Relaxed structures: In3As2Sb

In In3As2Sb, every In atom was replaced by B or Al. Each began in the structure of In3As2Sb, and the atoms and the lattice relaxed within its symmetry.

In3As2Sb (Imm2), relaxed in r2SCAN:
{"group": "Imm2", "cell": {"a": 4.428, "b": 13.281, "c": 6.252}, "sites": [["As", "4d", 0, 0.1683, 0.0007], ["In", "2a", 0, 0, 0.7721], ["In", "4d", 0, 0.3252, 0.7393], ["Sb", "2b", 0, 0.5, 0.9979]]}

B3As2Sb (Imm2), relaxed in PBEsol:
{"group": "Imm2", "cell": {"a": 3.476, "b": 10.432, "c": 4.925}, "sites": [["As", "4d", 0, 0.1687, 0.9985], ["B", "2a", 0, 0, 0.7796], ["B", "4d", 0, 0.3235, 0.7359], ["Sb", "2b", 0, 0.5, 0.0014]]}
